Cubic MgIrAgAl from first principles

This crystal was built from MgIrRhAl (F-43m) by replacing Rh by Ag.

Structure relaxed by r2SCAN in our DFT code. Relaxed separately: the hybrid HSE06 (our DFT code).

Computing times, on virtual CPUs of a shared AMD EPYC server
Method | k-points | One run
r2SCAN (our DFT code) | 11×11×11 | 33 s on 1 CPU
MS1 (VASP) | 11×11×11 | not given
MS2 (GPAW) | 11×11×11 | not given
HSE06 (our DFT code) | 9×9×9 | 45 s on 4 CPUs
One run is the wall time to compute the 4-atom cell from scratch, at fixed geometry with those k-points, plus any analysis of its bands, orbitals and charges, which differs between methods.

The plasma energy is the unscreened one, from the bands' slopes on the Fermi surface, which was sampled on a fine grid of its own, and not on the k-mesh. It is not the plasmon's energy, which is shifted by transitions between bands. Among metals that have been measured, Drude fits to optical data mostly come within 10% of such values for simple and noble metals. They are up to about 40% lower for transition metals and their compounds, and lower still for strongly correlated ones. Spin-orbit coupling can matter with Ir: in tests on metals with 5d elements, it lowered the plasma energy by 5% typically and 17% at most. The resistivity is only the part that phonons cause in a perfect, ordered crystal, by the Boltzmann equation with harmonic phonons and no thermal expansion. In tests, half of 74 compounds measured 1.1 to 2 times r2SCAN's value, or 1.2 to 2.1 times PBEsol's, in part from their defects. A quarter measured more, carbides often several times as much, and a few about a third less than was computed. Spin-orbit coupling is left out, and can matter with Ir: in tests with Ta, W, Re, Ir and Pt, leaving it out put the resistivity 4 to 36% low. HSE06 tends to make a metal's bands too wide and its moments too large, so a GGA is often nearer to measurement.

The crystal is cubic (F-43m). Its primitive cell in extended XYZ format, in Å:
4
Lattice="0 3.1187 3.1187 3.1187 0 3.1187 3.1187 3.1187 0" pbc="T T T"
Mg 0 0 0
Al 3.119 3.119 3.119
Ag 4.678 4.678 4.678
Ir 1.559 1.559 1.559

Method | Formation energy (eV/atom) | Volume per atom (Å³) | Resistivity from phonons at 300 K (mean over directions), in μΩ cm | Drude plasma energy (mean over directions), in eV
r2SCAN | −0.422 | 15.17 | 5.77 | 7.14
HSE06 | −0.451 | 15.20 | n/a | n/a

It has no band gap in r2SCAN. It has none in HSE06 either.

At 0 K, r2SCAN finds no imaginary vibration in a supercell of 256 atoms.